Mg2AsBr (R-3m)

This crystal was derived from Mg2PBr (R-3m; itself made from MgS by substitution) by replacing P by As.

We optimised the atoms and lattice with plane-wave PBE in VASP, keeping the symmetry. We then ran the hybrid HSE06@PBE (GPAW) on the result. For comparison we relaxed it with the machine-learned potential MACE-MPA-0.

Computing times, on virtual CPUs of a shared server
Method | k-points | One run
PBE (VASP) | 11×11×11 | not given
HSE06@PBE (GPAW) | 6×6×6 | 23 min on 2 CPUs
MACE-MPA-0 | n/a | under 1 s on 1 CPU
One run is the wall time to compute the 4-atom cell from scratch, at fixed geometry with those k-points, plus any analysis of its bands, orbitals and charges, which differs between methods.

A machine-learned potential finds that this structure, once disturbed, distorts and gains at least 10 meV per atom. The formation energy's elemental references include the Br2 molecule.

The crystal is trigonal (R-3m). Its primitive cell in POSCAR format:
Mg2AsBr
1.0
-2.024 3.5057 0
2.024 3.5057 0
-2.024 -1.1686 -6.579
Mg As Br
2 1 1
Direct
0.2703 0.4593 0.189
0.7297 0.5407 0.811
0 0 0
0.5 0 0.5

Mg has 3 As at 2.65 and 3 Br at 3.11 Å.

Band gap (eV): PBE gives 0.70, HSE06@PBE gives 1.42
Formation energy (eV/atom): PBE gives −0.888, MACE-MPA-0 gives −0.923
Volume per atom (Å³): PBE gives 23.34, MACE-MPA-0 gives 23.42
Bulk modulus (GPa): MACE-MPA-0 gives 42
Harmonic-mean electron mass (m_e): PBE gives 0.283

In PBE the gap is indirect; the valence edge is mainly As p; the conduction edge is mainly Mg s.

At 0 K, MACE-MPA-0 finds it unstable, with imaginary vibration at the zone centre (down to 41i cm⁻¹).